Hexagonal V3GeN2 from first principles

This crystal was derived from Ti3GeN2 (P63/mmc) by replacing Ti by V.

How was it computed?
r2SCAN: meta-GGA DFT (VASP), gave the structure
MACE-MPA-0: machine-learned potential, relaxed for itself
SOGGA11: plane-wave DFT (VASP), relaxed for itself

Computing times, on virtual CPUs of a shared Intel Xeon server
Method | k-points | One run
r2SCAN (VASP) | 11×11×2 | not given
SOGGA11 (VASP) | 11×11×2 | not given
MACE-MPA-0 | n/a | under 1 s on 1 CPU
PBEsol+DMFT (w2dynamics) | 16×16×2 | 11 min on 8 CPUs
One run is the wall time to compute the 12-atom cell from scratch, at fixed geometry with those k-points, plus any analysis of its bands, orbitals and charges, which differs between methods. DMFT's k-points and times are for primitive cells, which can have fewer atoms, and one run covers its bands and all the iterations of its loop.

SOGGA11 is a GGA of the Minnesota family, which keeps the gradient expansion to second order and was otherwise fitted to molecules. The density of states is a broadened average over interpolated bands, and can be 20% or more from the value at the Fermi level itself. A review of the runs doubts the volume per atom, density of states and formation energy from r2SCAN (VASP), as a missing or small moment may come from starting with too little spin, or none.

What does the calculation predict?
Property | Method and value
Formation energy (eV/atom) | r2SCAN gives −0.898, MACE-MPA-0 gives −0.843, SOGGA11 gives −0.896
Volume per atom (Å³) | r2SCAN gives 10.61, MACE-MPA-0 gives 10.32, SOGGA11 gives 10.99
Bulk modulus (GPa) | MACE-MPA-0 gives 135
Density of states within 0.4 eV of E_F (states/eV per atom) | r2SCAN gives 0.87, SOGGA11 gives 0.93

It has no band gap in r2SCAN, and the states at the Fermi level are mainly V d. The hybrid HSE06 in the program VASP has no result, as it failed a test of convergence. Dynamical mean-field theory (PBEsol+DMFT in w2dynamics; U = 5.8 eV and J = 0.64 eV on V d; a static U of 6 eV on N p) describes the paramagnet at 600 K. Such results depend on U and J, and some true Mott insulators stay metals. The paramagnet is a Fermi liquid. It has a mass enhancement of 1.5 and no large unscreened d moment.

What is known of its stability?
At 0 K, MACE-MPA-0 finds it unstable, with imaginary vibration in a supercell of 48 atoms (down to 91i cm⁻¹).

Where are the atoms?
The crystal is hexagonal, P63/mmc (No. 194), with a = 2.925 Å, c = 17.177 Å. Its sites are N 4f (2/3, 1/3, 0.0699); V 2a (0, 0, 0), 4f (1/3, 2/3, 0.1312); Ge 2b (0, 0, 1/4).